Relaxed structures: BaIn2Te4

Films of BaIn2Te4 with (100) faces were cut to different thicknesses. Each has the bulk's composition, and bare surfaces. Indices refer to the conventional cell of the ordered crystal (I422). The in-plane lattice was held at the bulk's, and all atoms relaxed.

The (100) surface of BaIn2Te4 (I422), 4.2 Å film, relaxed in HSE06:
7
Lattice="8.6679 0 0 0 7.1463 0 0 0 16.107" pbc="T T F"
Te 7.043 1.805 6.6
Te 1.625 5.341 6.6
In 0 0 8.053
In 0 3.573 8.053
Ba 4.334 3.573 8.053
Te 1.625 1.805 9.507
Te 7.043 5.341 9.507

The (100) surface of BaIn2Te4 (I422), 4.2 Å film, relaxed in PBEsol:
7
Lattice="8.471 0 0 0 7.0411 0 0 0 16.107" pbc="T T F"
Te 6.861 1.776 6.565
Te 1.61 5.265 6.565
In 0 0 8.053
In 0 3.521 8.053
Ba 4.235 3.521 8.053
Te 1.61 1.776 9.542
Te 6.861 5.265 9.542

The (100) surface of BaIn2Te4 (I422), 4.2 Å film, relaxed in r2SCAN:
7
Lattice="8.6873 0 0 0 7.168 0 0 0 16.107" pbc="T T F"
Te 7.057 1.808 6.597
Te 1.631 5.36 6.597
In 0 0 8.053
In 0 3.584 8.053
Ba 4.344 3.584 8.053
Te 1.631 1.808 9.51
Te 7.057 5.36 9.51

The (100) surface of BaIn2Te4 (I422), 4.2 Å film, relaxed in r2SCAN+D3(BJ)-ATM:
7
Lattice="8.5991 0 0 0 7.1319 0 0 0 16.107" pbc="T T F"
Te 6.98 1.796 6.579
Te 1.619 5.336 6.579
In 0 0 8.053
In 0 3.566 8.053
Ba 4.3 3.566 8.053
Te 1.619 1.796 9.528
Te 6.98 5.336 9.528

The (100) surface of BaIn2Te4 (I422), 8.5 Å film, relaxed in HSE06:
14
Lattice="8.6679 0 0 0 7.1463 0 0 0 20.3424" pbc="T T F"
Te 7.044 1.881 6.405
Te 1.624 5.266 6.405
In 0 0 7.7
In 0 3.573 7.923
Ba 4.334 3.573 8.25
Te 1.538 1.71 9.377
Te 7.13 5.436 9.377
Te 5.872 1.863 10.965
Te 2.796 5.283 10.965
Ba 0 0 12.093
In 4.334 0 12.42
In 4.334 3.573 12.642
Te 2.71 1.693 13.937
Te 5.958 5.454 13.937

The (100) surface of BaIn2Te4 (I422), 8.5 Å film, relaxed in PBEsol:
14
Lattice="8.471 0 0 0 7.0411 0 0 0 20.3424" pbc="T T F"
Te 6.881 1.848 6.463
Te 1.59 5.194 6.463
In 0 0 7.83
In 0 3.521 8.034
Ba 4.235 3.521 8.205
Te 1.561 1.69 9.501
Te 6.91 5.351 9.501
Te 5.797 1.83 10.841
Te 2.674 5.211 10.841
Ba 0 0 12.138
In 4.235 0 12.308
In 4.235 3.521 12.513
Te 2.646 1.673 13.88
Te 5.825 5.368 13.88

The (100) surface of BaIn2Te4 (I422), 8.5 Å film, relaxed in r2SCAN:
14
Lattice="8.6873 0 0 0 7.168 0 0 0 20.3424" pbc="T T F"
Te 7.062 1.883 6.406
Te 1.625 5.285 6.406
In 0 0 7.715
In 0 3.584 7.93
Ba 4.344 3.584 8.233
Te 1.548 1.718 9.389
Te 7.14 5.45 9.389
Te 5.891 1.866 10.954
Te 2.796 5.302 10.954
Ba 0 0 12.109
In 4.344 0 12.413
In 4.344 3.584 12.627
Te 2.718 1.701 13.937
Te 5.969 5.467 13.937

The (100) surface of BaIn2Te4 (I422), 8.5 Å film, relaxed in r2SCAN+D3(BJ)-ATM:
14
Lattice="8.5991 0 0 0 7.1319 0 0 0 20.3424" pbc="T T F"
Te 6.984 1.869 6.414
Te 1.615 5.263 6.414
In 0 0 7.746
In 0 3.566 7.955
Ba 4.3 3.566 8.209
Te 1.547 1.709 9.417
Te 7.052 5.423 9.417
Te 5.847 1.857 10.925
Te 2.752 5.275 10.925
Ba 0 0 12.134
In 4.3 0 12.387
In 4.3 3.566 12.597
Te 2.685 1.697 13.928
Te 5.914 5.435 13.928

The (100) surface of BaIn2Te4 (I422), 12.7 Å film, relaxed in HSE06:
21
Lattice="8.6679 0 0 0 7.1463 0 0 0 24.5779" pbc="T T F"
Te 7.073 1.873 6.383
Te 1.595 5.274 6.383
In 0 0 7.733
In 0 3.573 7.928
Ba 4.334 3.573 8.118
Te 1.538 1.722 9.396
Te 7.13 5.425 9.396
Te 5.886 1.786 10.774
Te 2.782 5.36 10.774
Ba 0 0 12.289
In 4.334 0 12.289
In 4.334 3.573 12.289
Te 2.782 1.786 13.804
Te 5.886 5.36 13.804
Te 7.13 1.722 15.182
Te 1.538 5.425 15.182
Ba 4.334 3.573 16.46
In 0 3.573 16.65
In 0 0 16.845
Te 1.595 1.873 18.195
Te 7.073 5.274 18.195

The (100) surface of BaIn2Te4 (I422), 12.7 Å film, relaxed in PBEsol:
21
Lattice="8.471 0 0 0 7.0411 0 0 0 24.5779" pbc="T T F"
Te 6.899 1.842 6.477
Te 1.572 5.199 6.477
In 0 0 7.875
In 0 3.521 8.064
Ba 4.235 3.521 8.163
Te 1.562 1.697 9.539
Te 6.909 5.344 9.539
Te 5.798 1.759 10.747
Te 2.673 5.282 10.747
Ba 0 0 12.289
In 4.235 0 12.289
In 4.235 3.521 12.289
Te 2.673 1.759 13.831
Te 5.798 5.282 13.831
Te 6.909 1.697 15.039
Te 1.562 5.344 15.039
Ba 4.235 3.521 16.415
In 0 3.521 16.514
In 0 0 16.703
Te 1.572 1.842 18.101
Te 6.899 5.199 18.101

The (100) surface of BaIn2Te4 (I422), 12.7 Å film, relaxed in r2SCAN:
21
Lattice="8.6873 0 0 0 7.168 0 0 0 24.5779" pbc="T T F"
Te 7.09 1.874 6.374
Te 1.598 5.294 6.374
In 0 0 7.737
In 0 3.584 7.923
Ba 4.344 3.584 8.104
Te 1.546 1.73 9.397
Te 7.142 5.438 9.397
Te 5.902 1.792 10.769
Te 2.785 5.376 10.769
Ba 0 0 12.289
In 4.344 0 12.289
In 4.344 3.584 12.289
Te 2.785 1.792 13.809
Te 5.902 5.376 13.809
Te 7.142 1.73 15.181
Te 1.546 5.438 15.181
Ba 4.344 3.584 16.474
In 0 3.584 16.655
In 0 0 16.841
Te 1.598 1.874 18.204
Te 7.09 5.294 18.204

The (100) surface of BaIn2Te4 (I422), 12.7 Å film, relaxed in r2SCAN+D3(BJ)-ATM:
21
Lattice="8.5991 0 0 0 7.1319 0 0 0 24.5779" pbc="T T F"
Te 7.011 1.86 6.395
Te 1.588 5.272 6.395
In 0 0 7.776
In 0 3.566 7.957
Ba 4.3 3.566 8.108
Te 1.545 1.723 9.436
Te 7.054 5.409 9.436
Te 5.857 1.785 10.767
Te 2.742 5.347 10.767
Ba 0 0 12.289
In 4.3 0 12.289
In 4.3 3.566 12.289
Te 2.742 1.785 13.811
Te 5.857 5.347 13.811
Te 7.054 1.723 15.142
Te 1.545 5.409 15.142
Ba 4.3 3.566 16.47
In 0 3.566 16.621
In 0 0 16.802
Te 1.588 1.86 18.183
Te 7.011 5.272 18.183

The (100) surface of BaIn2Te4 (I422), 16.9 Å film, relaxed in HSE06:
28
Lattice="8.6679 0 0 0 7.1463 0 0 0 28.8133" pbc="T T F"
Te 7.07 1.873 6.331
Te 1.598 5.273 6.331
In 0 0 7.675
In 0 3.573 7.872
Ba 4.334 3.573 8.078
Te 1.54 1.721 9.337
Te 7.128 5.425 9.337
Te 5.869 1.791 10.742
Te 2.799 5.355 10.742
Ba 0 0 12.187
In 4.334 0 12.274
In 4.334 3.573 12.287
Te 2.786 1.782 13.797
Te 5.882 5.364 13.797
Te 7.12 1.791 15.016
Te 1.548 5.355 15.016
In 0 0 16.526
In 0 3.573 16.54
Ba 4.334 3.573 16.626
Te 1.535 1.782 18.072
Te 7.133 5.364 18.072
Te 5.874 1.852 19.477
Te 2.794 5.294 19.477
Ba 0 0 20.736
In 4.334 0 20.941
In 4.334 3.573 21.139
Te 2.736 1.7 22.482
Te 5.932 5.446 22.482

The (100) surface of BaIn2Te4 (I422), 16.9 Å film, relaxed in PBEsol:
28
Lattice="8.471 0 0 0 7.0411 0 0 0 28.8133" pbc="T T F"
Te 6.898 1.842 6.477
Te 1.573 5.199 6.477
In 0 0 7.873
In 0 3.521 8.063
Ba 4.235 3.521 8.166
Te 1.564 1.698 9.534
Te 6.907 5.344 9.534
Te 5.786 1.761 10.757
Te 2.685 5.28 10.757
Ba 0 0 12.262
In 4.235 0 12.312
In 4.235 3.521 12.315
Te 2.675 1.759 13.856
Te 5.796 5.282 13.856
Te 6.911 1.762 14.958
Te 1.56 5.279 14.958
In 0 0 16.498
In 0 3.521 16.502
Ba 4.235 3.521 16.552
Te 1.551 1.759 18.057
Te 6.92 5.282 18.057
Te 5.8 1.823 19.279
Te 2.671 5.218 19.279
Ba 0 0 20.648
In 4.235 0 20.751
In 4.235 3.521 20.941
Te 2.662 1.679 22.336
Te 5.809 5.363 22.336

The (100) surface of BaIn2Te4 (I422), 16.9 Å film, relaxed in r2SCAN:
28
Lattice="8.6873 0 0 0 7.168 0 0 0 28.8133" pbc="T T F"
Te 7.087 1.874 6.32
Te 1.6 5.294 6.32
In 0 0 7.677
In 0 3.584 7.865
Ba 4.344 3.584 8.058
Te 1.548 1.73 9.337
Te 7.139 5.438 9.337
Te 5.886 1.797 10.73
Te 2.801 5.371 10.73
Ba 0 0 12.188
In 4.344 0 12.265
In 4.344 3.584 12.279
Te 2.791 1.788 13.795
Te 5.896 5.38 13.795
Te 7.135 1.796 15.019
Te 1.552 5.372 15.019
In 0 0 16.535
In 0 3.584 16.548
Ba 4.344 3.584 16.625
Te 1.542 1.787 18.083
Te 7.145 5.381 18.083
Te 5.892 1.854 19.477
Te 2.796 5.314 19.477
Ba 0 0 20.755
In 4.344 0 20.948
In 4.344 3.584 21.136
Te 2.743 1.71 22.494
Te 5.944 5.458 22.494

The (100) surface of BaIn2Te4 (I422), 16.9 Å film, relaxed in r2SCAN+D3(BJ)-ATM:
28
Lattice="8.5991 0 0 0 7.1319 0 0 0 28.8133" pbc="T T F"
Te 7.009 1.86 6.361
Te 1.59 5.272 6.361
In 0 0 7.738
In 0 3.566 7.92
Ba 4.3 3.566 8.077
Te 1.548 1.723 9.396
Te 7.051 5.409 9.396
Te 5.842 1.79 10.742
Te 2.757 5.342 10.742
Ba 0 0 12.213
In 4.3 0 12.277
In 4.3 3.566 12.291
Te 2.748 1.779 13.81
Te 5.851 5.353 13.81
Te 7.048 1.787 15.003
Te 1.551 5.345 15.003
In 0 0 16.523
In 0 3.566 16.537
Ba 4.3 3.566 16.6
Te 1.543 1.776 18.071
Te 7.056 5.356 18.071
Te 5.847 1.843 19.417
Te 2.752 5.289 19.417
Ba 0 0 20.736
In 4.3 0 20.894
In 4.3 3.566 21.075
Te 2.709 1.706 22.453
Te 5.89 5.426 22.453
